Tetragonal Ag2Ni5 from first principles

Ag2Ni5 was derived from Ag2Cu5 (Immm) by replacing Cu by Ni.

We optimised the atoms and lattice with plane-wave r2SCAN, keeping the symmetry. For comparison we relaxed it with PBEsol and the machine-learned potential PET-OMat-S.

Computing times, on virtual CPUs of a shared AMD EPYC server
Method | k-points | One run
r2SCAN | 13×13×13 | 2.8 min on 2 CPUs
PBEsol | 13×13×13 | 2.9 min on 1 CPU
r2SCAN+rVV10 | 13×13×13 | 83 s on 2 CPUs
HSE06 | 11×11×11 | 2 min on 16 CPUs
PET-OMat-S | n/a | under 1 s on 1 CPU
PBEsol+DMFT (w2dynamics) | 14×14×14 | not given
One run is the wall time to compute the 7-atom cell from scratch, at fixed geometry with those k-points, plus any analysis of its bands, orbitals and charges, which differs between methods. DMFT's k-points and times are for primitive cells, which can have fewer atoms, and one run covers its bands and all the iterations of its loop.

r2SCAN tends to overstate a metal's moments. The density of states is a broadened average over interpolated bands, and can be 20% or more from the value at the Fermi level itself. Bulk Ag2Ni5 was computed with parallel spins. At its relaxed geometry under PBEsol, the lower of two antiparallel starts ends within 15 meV per magnetic atom, so the true order is left open. That test may not hold for r2SCAN, which finds much larger moments.

Property | r2SCAN | PBEsol | PET-OMat-S
Formation energy (eV/atom) | 0.148 | 0.130 | 0.123
Spin moment per atom (μB) | 0.50 | 0.38 | n/a
Volume per atom (Å³) | 12.45 | 12.17 | 12.71
Bulk modulus (GPa) | n/a | 180 | 151
Density of states at E_F (states/eV per atom) | 0.99 | 1.33 | n/a
Shear modulus (GPa) | n/a | 62 | 47
Debye temperature from elasticity (K) | n/a | 364 | 319
Highest phonon at Γ (cm⁻¹) | n/a | 277 | 262

It has no band gap in r2SCAN, and the states at the Fermi level are mainly Ni d. Dynamical mean-field theory (PBEsol+DMFT in w2dynamics; U = 8.5 eV and J = 0.93 eV on Ni d) describes the paramagnet at 600 K. Such results depend on U and J. The paramagnet is a Fermi liquid. It has a mass enhancement of 2.5 and no large unscreened d moment.

At 0 K, PBEsol finds no imaginary vibration at the zone centre. In r2SCAN it is unstable against its elements.

The crystal is tetragonal (I4/mmm). Its primitive cell in extended XYZ format, in Å:
7
Lattice="-2.6359 0 0 0 2.6359 0 1.318 -1.318 -12.5444" pbc="T T T"
Ni 0 0 0
Ni -1.318 1.318 -9.418
Ni 0 0 -3.126
Ni -1.318 1.318 -1.593
Ni 0 0 -10.951
Ag -1.318 1.318 -5.115
Ag 0 0 -7.429